Crystal record: Nb2W2Mo3 (R3m)

The starting structure is that of W (Fm-3m), with 3/7 of the W replaced by Mo and 2/7 of the W replaced by Nb in one ordered arrangement.

PBEsol: plane-wave DFT (VASP), gave the structure
PET-OMat-S: machine-learned potential, relaxed for itself

Computing times, on virtual CPUs of a shared server
Method | k-points | Work | Runs | Total CPU time
PBEsol (VASP) | 14×14×14 | 4 cells of 7 atoms, relaxed | 19 | 4.9 h
r2SCAN+rVV10 (VASP) | 14×14×14 | 4 cells of 7 atoms, fixed geometry | 9 | 4.7 h
PET-OMat-S | n/a | 4 cells of 7 atoms, relaxed, some with phonons and elastic constants | 47 | under 20 s
This crystal was computed as one of a series. A total includes any relaxation, mostly from another method's geometry, and further runs for band edges, spin states, other properties or references, whose cells and meshes can differ.

A machine-learned potential finds that this structure, once disturbed, distorts and gains at least 368 meV per atom. The density of states is a broadened average over interpolated bands, and can be 20% or more from the value at the Fermi level itself.

data_Nb2W2Mo3
_symmetry_space_group_name_H-M 'R3m'
_symmetry_Int_Tables_number 160
_cell_length_a 3.017
_cell_length_b 3.017
_cell_length_c 43.783
_cell_angle_alpha 90
_cell_angle_beta 90
_cell_angle_gamma 120
loop_
_atom_site_label
_atom_site_fract_x
_atom_site_fract_y
_atom_site_fract_z
Nb1 0 0 0.9986
Nb2 0 0 0.7162
Mo1 0 0 0.4306
Mo2 0 0 0.1431
Mo3 0 0 0.2839
W1 0 0 0.8567
W2 0 0 0.5708

Property | PBEsol | PET-OMat-S
Formation energy (eV/atom) | 0.348 | 0.341
Volume per atom (Å³) | 16.44 | 17.06
Density of states at E_F (states/eV per atom) | 0.80 | n/a

It has no band gap in PBEsol, and the states at the Fermi level are mainly Mo d and Nb d.

At 0 K, PET-OMat-S finds it unstable against strain. In PBEsol it is unstable against its elements.